Relaxed structures: Sn2Si6C7Ge

One point defect at a time was put into Sn2Si6C7Ge: C vacancy (site 7 of 7); Si vacancy (site 1 of 6). The perfect cell has 48 atoms. Its lattice was held, and the atoms relaxed.

Sn2Si6C7Ge (P3m1), relaxed in PBEsol (GPAW):
{"group": "P3m1", "cell": {"a": 3.26, "c": 22.15}, "sites": [["C", "1a", 0, 0, 0.3811], ["C", "1b", "1/3", "2/3", 0.1572], ["C", "1b", "1/3", "2/3", 0.6071], ["C", "1c", "2/3", "1/3", 0.0208], ["C", "1c", "2/3", "1/3", 0.2686], ["C", "1c", "2/3", "1/3", 0.4945], ["C", "1c", "2/3", "1/3", 0.7194], ["Ge", "1a", 0, 0, 0.8639], ["Si", "1a", 0, 0, 0.467], ["Si", "1b", "1/3", "2/3", 0.2414], ["Si", "1b", "1/3", "2/3", 0.693], ["Si", "1c", "2/3", "1/3", 0.3542], ["Si", "1c", "2/3", "1/3", 0.58], ["Si", "1c", "2/3", "1/3", 0.8049], ["Sn", "1a", 0, 0, 0.981], ["Sn", "1c", "2/3", "1/3", 0.1179]]}

A neutral C vacancy (site 7 of 7) in Sn2Si6C7Ge (P3m1), 48-atom cell, relaxed in PBEsol (GPAW):
{"group": "P31m", "cell": {"a": 5.646, "c": 22.15}, "sites": [["C", "1a", 0, 0, 0.2825], ["C", "1a", 0, 0, 0.7287], ["C", "1a", 0, 0, 0.9781], ["C", "2b", "1/3", "2/3", 0.284], ["C", "2b", "1/3", "2/3", 0.5052], ["C", "2b", "1/3", "2/3", 0.7282], ["C", "2b", "1/3", "2/3", 0.9784], ["C", "3c", 0, 0.3298, 0.6152], ["C", "3c", 0, 0.6663, 0.8406], ["C", "3c", 0, 0.6668, 0.397], ["Ge", "3c", 0, 0.3354, 0.1383], ["Si", "1a", 0, 0, 0.1971], ["Si", "1a", 0, 0, 0.4377], ["Si", "1a", 0, 0, 0.6425], ["Si", "2b", "1/3", "2/3", 0.1985], ["Si", "2b", "1/3", "2/3", 0.4209], ["Si", "2b", "1/3", "2/3", 0.6418], ["Si", "3c", 0, 0.3471, 0.5286], ["Si", "3c", 0, 0.6667, 0.7557], ["Si", "3c", 0, 0.6706, 0.3118], ["Sn", "1a", 0, 0, 0.8801], ["Sn", "2b", "1/3", "2/3", 0.8804], ["Sn", "3c", 0, 0.3331, 0.0186]]}

A neutral Si vacancy (site 1 of 6) in Sn2Si6C7Ge (P3m1), 48-atom cell, relaxed in PBEsol (GPAW):
{"group": "P31m", "cell": {"a": 5.646, "c": 22.15}, "sites": [["C", "1a", 0, 0, 0.6262], ["C", "2b", "1/3", "2/3", 0.62], ["C", "3c", 0, 0.3299, 0.393], ["C", "3c", 0, 0.3335, 0.8425], ["C", "3c", 0, 0.6061, 0.504], ["C", "3c", 0, 0.6655, 0.2799], ["C", "3c", 0, 0.6663, 0.7314], ["C", "3c", 0, 0.6671, 0.979], ["Ge", "1a", 0, 0, 0.1373], ["Ge", "2b", "1/3", "2/3", 0.1363], ["Si", "2b", "1/3", "2/3", 0.5345], ["Si", "3c", 0, 0.3316, 0.3083], ["Si", "3c", 0, 0.3325, 0.7571], ["Si", "3c", 0, 0.665, 0.1951], ["Si", "3c", 0, 0.6657, 0.4224], ["Si", "3c", 0, 0.668, 0.6437], ["Sn", "1a", 0, 0, 0.0183], ["Sn", "2b", "1/3", "2/3", 0.0178], ["Sn", "3c", 0, 0.6668, 0.8808]]}
